Crystal record: Sc3Y2InAl3N9 (P31m)

Sc3Y2InAl3N9 was built from ScInAlN3 (P3m1; itself made from ScN by substitution) by replacing 66.7% of the In by Y in an ordered pattern.

Method
Structure relaxed by PBEsol in the program VASP. Relaxed separately: the machine-learned potential PET-OMAD-S.

Computing times, on virtual CPUs of a shared server
Method | k-points | One run
PBEsol (VASP) | 5×5×3 | 4.5 min on 1 CPU
PET-OMAD-S | n/a | under 1 s on 1 CPU
One run is the wall time to compute the 18-atom cell from scratch, at fixed geometry with those k-points, plus any analysis of its bands, orbitals and charges, which differs between methods.

Structure
The crystal is trigonal (P31m). Its primitive cell in POSCAR format:
Sc3Y2InAl3N9
1.0
4.7249 -2.7279 0
0 -5.4559 0
0 0 -7.7216
N Al Sc In Y
9 3 3 1 2
Direct
0 0.6612 0.1818
0.3388 0 0.1818
0.6612 0.3388 0.1818
0 0 0.5109
0.3333 0.3333 0.5161
0.6667 0.6667 0.5161
0.3244 0.6756 0.8027
0.6756 0 0.8027
0 0.3244 0.8027
0 0.6756 0.6601
0.3244 0 0.6601
0.6756 0.3244 0.6601
0.3356 0.6644 0.3477
0.6644 0 0.3477
0 0.3356 0.3477
0 0 0.0033
0.3333 0.3333 0.9885
0.6667 0.6667 0.9885

Stability
At 0 K, PET-OMAD-S finds no imaginary vibration in a supercell of 72 atoms. Its PBEsol energy of mixing from ScInAlN3 and ScYAlN3 in the P3m1 structure is −13 meV/atom.

Properties
Property | PBEsol | PET-OMAD-S
Band gap (eV) | 0.96 | n/a
Formation energy (eV/atom) | −1.439 | −1.441
Volume per atom (Å³) | 11.06 | 11.01
Bulk modulus (GPa) | n/a | 200
Harmonic-mean electron mass (m_e) | 0.368 | n/a
Harmonic-mean hole mass (m_e) | 0.48 | n/a

In PBEsol the gap is indirect; the valence edge is mainly N p; the conduction edge is mainly Sc d and Y d.